Relaxed structures: In4Se3S

In In4Se3S, one S atom in 4 was replaced by Cl, As or I. All runs used one cell of 32 atoms, in which the atoms and the lattice relaxed.

In4Se3S (P3m1), relaxed in PBE+D3(BJ) (VASP):
{"group": "P3m1", "cell": {"a": 3.992, "c": 16.733}, "sites": [["In", "1a", 0, 0, 0.1644], ["In", "1a", 0, 0, 0.331], ["In", "1c", "2/3", "1/3", 0.6715], ["In", "1c", "2/3", "1/3", 0.8386], ["S", "1a", 0, 0, 0.9056], ["Se", "1a", 0, 0, 0.5932], ["Se", "1c", "2/3", "1/3", 0.0862], ["Se", "1c", "2/3", "1/3", 0.4095]]}

Cl substituting for S in In4Se3S (P3m1), 1 in 4, spin-polarized, relaxed in PBE+D3(BJ) (VASP):
{"group": "P3m1", "cell": {"a": 8.035, "c": 16.67}, "sites": [["Cl", "1c", "2/3", "1/3", 0.9075], ["In", "1a", 0, 0, 0.6728], ["In", "1a", 0, 0, 0.8413], ["In", "1c", "2/3", "1/3", 0.1654], ["In", "1c", "2/3", "1/3", 0.3329], ["In", "3d", 0.0068, 0.5034, 0.6682], ["In", "3d", 0.0225, 0.5112, 0.8356], ["In", "3d", 0.1666, 0.3333, 0.3319], ["In", "3d", 0.1668, 0.3336, 0.1644], ["S", "3d", 0.1673, 0.3346, 0.9079], ["Se", "1a", 0, 0, 0.0866], ["Se", "1a", 0, 0, 0.4099], ["Se", "1c", "2/3", "1/3", 0.5956], ["Se", "3d", 0.0007, 0.5003, 0.4102], ["Se", "3d", 0.1638, 0.3277, 0.591], ["Se", "3d", 0.5004, 0.0008, 0.0869]]}

As substituting for S in In4Se3S (P3m1), 1 in 4, spin-polarized, relaxed in PBE+D3(BJ) (VASP):
{"group": "P3m1", "cell": {"a": 8.049, "c": 16.515}, "sites": [["As", "1c", "2/3", "1/3", 0.9206], ["In", "1a", 0, 0, 0.6691], ["In", "1a", 0, 0, 0.8384], ["In", "1c", "2/3", "1/3", 0.1644], ["In", "1c", "2/3", "1/3", 0.3331], ["In", "3d", 0.0016, 0.5008, 0.6711], ["In", "3d", 0.1666, 0.3332, 0.1626], ["In", "3d", 0.1668, 0.3336, 0.3319], ["In", "3d", 0.5048, 0.0096, 0.8412], ["S", "3d", 0.1671, 0.3342, 0.9018], ["Se", "1a", 0, 0, 0.0848], ["Se", "1a", 0, 0, 0.4097], ["Se", "1c", "2/3", "1/3", 0.5931], ["Se", "3d", 0.0007, 0.5004, 0.4103], ["Se", "3d", 0.1669, 0.3337, 0.5912], ["Se", "3d", 0.5007, 0.0015, 0.0855]]}

I substituting for S in In4Se3S (P3m1), 1 in 4, spin-polarized, relaxed in PBE+D3(BJ) (VASP):
{"group": "P3m1", "cell": {"a": 8.066, "c": 16.82}, "sites": [["I", "1c", "2/3", "1/3", 0.9191], ["In", "1a", 0, 0, 0.6713], ["In", "1a", 0, 0, 0.8386], ["In", "1c", "2/3", "1/3", 0.169], ["In", "1c", "2/3", "1/3", 0.335], ["In", "3d", 0.0024, 0.5012, 0.6631], ["In", "3d", 0.0348, 0.5174, 0.8298], ["In", "3d", 0.1653, 0.3306, 0.1677], ["In", "3d", 0.1658, 0.3316, 0.3342], ["S", "3d", 0.1657, 0.3313, 0.9053], ["Se", "1a", 0, 0, 0.0883], ["Se", "1a", 0, 0, 0.4124], ["Se", "1c", "2/3", "1/3", 0.589], ["Se", "3d", 0.0001, 0.5001, 0.0919], ["Se", "3d", 0.0004, 0.5002, 0.4109], ["Se", "3d", 0.1631, 0.3261, 0.5895]]}
